Crystal record: NbCoNi2Si5 (Imm2)

This crystal was derived from MoCoNi2Si5 (Imm2; itself made from NiSi2 by substitution) by replacing Mo by Nb.

Method
We optimised the atoms and lattice with plane-wave r2SCAN in VASP, keeping the symmetry. For comparison we relaxed it with PBEsol (GPAW), the machine-learned potential PET-OMat-S and SOGGA11 (VASP).

Computing times, on virtual CPUs of a shared Intel Xeon server
Method | k-points | One run
r2SCAN (VASP) | 8×8×8 | not given
PBEsol (GPAW) | 8×8×8 | 8.8 min on 8 CPUs
SOGGA11 (VASP) | 8×8×8 | not given
PET-OMat-S | n/a | under 1 s on 1 CPU
One run is the wall time to compute the 9-atom cell from scratch, at fixed geometry with those k-points, plus any analysis of its bands, orbitals and charges, which differs between methods.

The properties listed below are for a state with no moment on Co or Ni. SOGGA11 is a GGA of the Minnesota family, which keeps the gradient expansion to second order and was otherwise fitted to molecules. The density of states is a broadened average over interpolated bands, and can be 20% or more from the value at the Fermi level itself.

Structure
The crystal is orthorhombic (Imm2). Its primitive cell in fractional coordinates:
a, b, c = 3.84, 3.847, 8.726 Å; α, β, γ = 102.73°, 77.29°, 90°
Si 0.9159 0.5841 0.1683
Si 0.7555 0.7445 0.489
Si 0.2515 0.2485 0.4971
Si 0.5808 0.9192 0.8384
Si 0.4133 0.0867 0.1734
Co 0.9949 0.0051 0.0101
Ni 0.333 0.667 0.3341
Ni 0.6735 0.3265 0.653
Nb 0.0816 0.4184 0.8368

Stability
At 0 K, PET-OMat-S finds no imaginary vibration in a supercell of 36 atoms.

Properties
Method | Formation energy (eV/atom) | Volume per atom (Å³) | Bulk modulus (GPa) | Density of states at E_F (states/eV per atom)
r2SCAN | −0.390 | 13.61 | n/a | 0.29
PBEsol | −0.482 | 13.61 | n/a | 0.33
PET-OMat-S | −0.389 | 13.95 | 153 | n/a
SOGGA11 | −0.361 | 14.32 | n/a | 0.37

It has no band gap in r2SCAN, and the states at the Fermi level are mainly Ni d, Co d and Nb d.